Relaxed structures: BaPt4Al4

Films of BaPt4Al4 were cut with (001), (100) or (101) faces. Each has the bulk's composition, and bare surfaces. Indices refer to the conventional cell of the ordered crystal (I4/m). The in-plane lattice was held at the bulk's, and all atoms relaxed.

BaPt4Al4 (I4/m), relaxed in PBEsol:
{"group": "I4/m", "cell": {"a": 8.73, "c": 4.612}, "sites": [["Al", "8h", 0.1047, 0.3861, 0.5], ["Ba", "2a", 0, 0, 0], ["Pt", "8h", 0.177, 0.686, 0.5]]}

BaPt4Al4 (I4/m), relaxed in r2SCAN+SOC:
{"group": "I4/m", "cell": {"a": 8.789, "c": 4.586}, "sites": [["Al", "8h", 0.1026, 0.386, 0.5], ["Ba", "2a", 0, 0, 0], ["Pt", "8h", 0.1766, 0.6875, 0.5]]}

The (001) surface of BaPt4Al4 (I4/m), 9.2 Å film, relaxed in r2SCAN:
36
Lattice="8.7941 0 0 0 8.7941 0 0 0 19.9184" pbc="T T F"
Al 5.351 0.954 6.473
Al 0.954 3.443 6.473
Al 7.84 5.351 6.473
Al 3.443 7.84 6.473
Pt 2.851 1.546 6.551
Pt 7.248 2.851 6.551
Pt 1.546 5.944 6.551
Pt 5.944 7.248 6.551
Ba 0 0 7.476
Ba 4.397 4.397 7.476
Al 3.427 0.97 8.82
Pt 5.966 1.569 8.811
Pt 1.569 2.828 8.811
Al 7.824 3.427 8.82
Al 0.97 5.367 8.82
Pt 7.225 5.966 8.811
Pt 2.828 7.225 8.811
Al 5.367 7.824 8.82
Al 5.367 0.97 11.098
Pt 2.828 1.569 11.107
Pt 7.225 2.828 11.107
Al 0.97 3.427 11.098
Al 7.824 5.367 11.098
Pt 1.569 5.966 11.107
Pt 5.966 7.225 11.107
Al 3.427 7.824 11.098
Ba 0 0 12.442
Ba 4.397 4.397 12.442
Al 3.443 0.954 13.446
Pt 5.944 1.546 13.368
Pt 1.546 2.851 13.368
Al 7.84 3.443 13.446
Al 0.954 5.351 13.446
Pt 7.248 5.944 13.368
Pt 2.851 7.248 13.368
Al 5.351 7.84 13.446

The (001) surface of BaPt4Al4 (I4/m), 9.2 Å film, relaxed in PBEsol:
36
Lattice="8.7298 0 0 0 8.7298 0 0 0 19.9184" pbc="T T F"
Al 5.329 0.964 6.441
Al 0.964 3.4 6.441
Al 7.765 5.329 6.441
Al 3.4 7.765 6.441
Pt 2.832 1.533 6.546
Pt 7.197 2.832 6.546
Pt 1.533 5.898 6.546
Pt 5.898 7.197 6.546
Ba 0 0 7.486
Ba 4.365 4.365 7.485
Al 3.394 0.971 8.825
Pt 5.922 1.557 8.797
Pt 1.557 2.808 8.797
Al 7.759 3.394 8.825
Al 0.971 5.336 8.825
Pt 7.173 5.922 8.797
Pt 2.808 7.173 8.797
Al 5.336 7.759 8.825
Al 5.336 0.971 11.093
Pt 2.808 1.557 11.121
Pt 7.173 2.808 11.121
Al 0.971 3.394 11.093
Al 7.759 5.336 11.093
Pt 1.557 5.922 11.121
Pt 5.922 7.173 11.121
Al 3.394 7.759 11.093
Ba 0 0 12.433
Ba 4.365 4.365 12.433
Pt 5.898 1.533 13.372
Pt 1.533 2.832 13.372
Pt 7.197 5.898 13.372
Pt 2.832 7.197 13.372
Al 3.401 0.964 13.478
Al 7.765 3.401 13.478
Al 0.964 5.329 13.478
Al 5.329 7.765 13.478

The (001) surface of BaPt4Al4 (I4/m), 9.2 Å film, relaxed in r2SCAN+SOC:
36
Lattice="8.7893 0 0 0 8.7893 0 0 0 19.9184" pbc="T T F"
Al 5.348 0.953 6.483
Al 0.953 3.442 6.483
Al 7.836 5.348 6.483
Al 3.442 7.836 6.483
Pt 2.847 1.548 6.559
Pt 7.242 2.847 6.559
Pt 1.548 5.942 6.559
Pt 5.942 7.242 6.559
Ba 0 0 7.482
Ba 4.395 4.395 7.482
Al 3.428 0.966 8.825
Pt 5.969 1.575 8.814
Pt 1.575 2.82 8.814
Al 7.823 3.428 8.825
Al 0.966 5.361 8.825
Pt 7.214 5.969 8.814
Pt 2.82 7.214 8.814
Al 5.361 7.823 8.825
Al 5.361 0.966 11.093
Pt 2.82 1.575 11.104
Pt 7.214 2.82 11.104
Al 0.966 3.428 11.093
Al 7.823 5.361 11.093
Pt 1.575 5.969 11.104
Pt 5.969 7.214 11.104
Al 3.428 7.823 11.093
Ba 0 0 12.436
Ba 4.395 4.395 12.436
Al 3.442 0.953 13.436
Pt 5.942 1.548 13.359
Pt 1.548 2.847 13.359
Al 7.836 3.442 13.436
Al 0.953 5.348 13.436
Pt 7.242 5.942 13.359
Pt 2.847 7.242 13.359
Al 5.348 7.836 13.436

The (100) surface of BaPt4Al4 (I4/m), 8.7 Å film, relaxed in r2SCAN:
18
Lattice="4.5987 0 0 0 8.7941 0 0 0 20.6113" pbc="T T F"
Pt 2.299 1.056 6.517
Pt 0 7.899 6.477
Al 0 1.456 7.189
Al 2.299 7.514 7.219
Ba 2.299 4.18 8.162
Al 0 7.841 8.965
Al 2.299 0.847 9.095
Pt 0 1.717 9.615
Pt 2.299 7.197 9.689
Pt 0 5.994 10.922
Pt 2.299 2.68 10.996
Al 0 3.55 11.516
Al 2.299 5.35 11.647
Ba 0 0.217 12.45
Al 2.299 2.941 13.423
Al 0 5.677 13.392
Pt 0 3.341 14.095
Pt 2.299 5.292 14.135

The (100) surface of BaPt4Al4 (I4/m), 8.7 Å film, relaxed in PBEsol:
18
Lattice="4.6115 0 0 0 8.7298 0 0 0 20.6113" pbc="T T F"
Pt 0 7.884 6.499
Pt 2.306 1.058 6.553
Al 0 1.507 7.187
Al 2.306 7.435 7.213
Ba 2.306 4.142 8.211
Al 0 7.79 8.973
Al 2.306 0.842 9.1
Pt 0 1.711 9.63
Pt 2.306 7.134 9.696
Pt 0 5.961 10.915
Pt 2.306 2.654 10.982
Al 0 3.523 11.512
Al 2.306 5.305 11.638
Ba 0 0.223 12.4
Al 2.306 2.858 13.424
Al 0 5.66 13.398
Pt 0 3.307 14.058
Pt 2.306 5.211 14.113

The (100) surface of BaPt4Al4 (I4/m), 8.7 Å film, relaxed in r2SCAN+SOC:
18
Lattice="4.5858 0 0 0 8.7893 0 0 0 20.6113" pbc="T T F"
Pt 2.293 1.043 6.506
Pt 0 7.89 6.478
Al 0 1.45 7.195
Al 2.293 7.505 7.231
Ba 2.293 4.177 8.161
Al 0 7.846 8.969
Al 2.293 0.845 9.091
Pt 0 1.726 9.618
Pt 2.293 7.191 9.701
Pt 0 5.993 10.91
Pt 2.293 2.669 10.993
Al 0 3.55 11.52
Al 2.293 5.338 11.643
Ba 0 0.218 12.451
Al 2.293 2.945 13.416
Al 0 5.679 13.38
Pt 0 3.352 14.105
Pt 2.293 5.294 14.134

The (101) surface of BaPt4Al4 (I4/m), 8.2 Å film, relaxed in r2SCAN:
18
Lattice="6.6298 0.0074 0 -0.8047 6.5808 0 0 0 20.3025" pbc="T T F"
Al 3.425 4.025 6.722
Pt 1.565 2.477 6.945
Ba 0.496 5.588 7.343
Pt 3.768 6.472 7.455
Al 5.839 2.093 7.694
Al 3.259 1.821 8.537
Pt 4.658 4.019 8.787
Pt 0.794 1.368 9.499
Al 4.53 6.421 9.751
Al 5.358 2.445 10.552
Pt 3.269 0.909 10.804
Pt 5.23 4.846 11.515
Al 0.804 0.456 11.765
Al 4.854 0.191 12.609
Pt 6.12 2.394 12.848
Ba 2.762 3.27 12.959
Pt 1.694 6.381 13.358
Al -0.167 4.832 13.581

The (101) surface of BaPt4Al4 (I4/m), 8.2 Å film, relaxed in PBEsol:
18
Lattice="6.5895 0.0002 0 -0.807 6.5399 0 0 0 20.3025" pbc="T T F"
Al 3.448 3.957 6.65
Pt 1.593 2.401 6.932
Pt 3.763 6.397 7.446
Al 5.815 2.046 7.646
Ba 0.659 5.389 7.756
Al 3.262 1.781 8.547
Pt 4.607 3.984 8.776
Pt 0.796 1.39 9.486
Al 4.482 6.365 9.755
Al 5.336 2.433 10.547
Pt 3.24 0.868 10.817
Pt 5.211 4.814 11.526
Al 0.773 0.477 11.756
Ba 2.57 3.409 12.547
Al 4.81 0.212 12.657
Pt 6.055 2.401 12.856
Pt 1.636 6.397 13.371
Al -0.219 4.841 13.653

The (101) surface of BaPt4Al4 (I4/m), 8.2 Å film, relaxed in r2SCAN+SOC:
18
Lattice="6.6244 0.009 0 -0.8025 6.5756 0 0 0 20.3025" pbc="T T F"
Al 3.407 4.022 6.731
Pt 1.559 2.466 6.957
Ba 0.488 5.584 7.34
Pt 3.769 6.459 7.463
Al 5.83 2.093 7.699
Al 3.262 1.816 8.542
Pt 4.648 4.023 8.788
Pt 0.801 1.374 9.494
Al 4.532 6.417 9.758
Al 5.35 2.444 10.545
Pt 3.259 0.903 10.808
Pt 5.234 4.838 11.514
Al 0.798 0.46 11.76
Al 4.854 0.193 12.603
Pt 6.113 2.402 12.839
Ba 2.769 3.268 12.962
Pt 1.699 6.386 13.346
Al -0.149 4.83 13.572
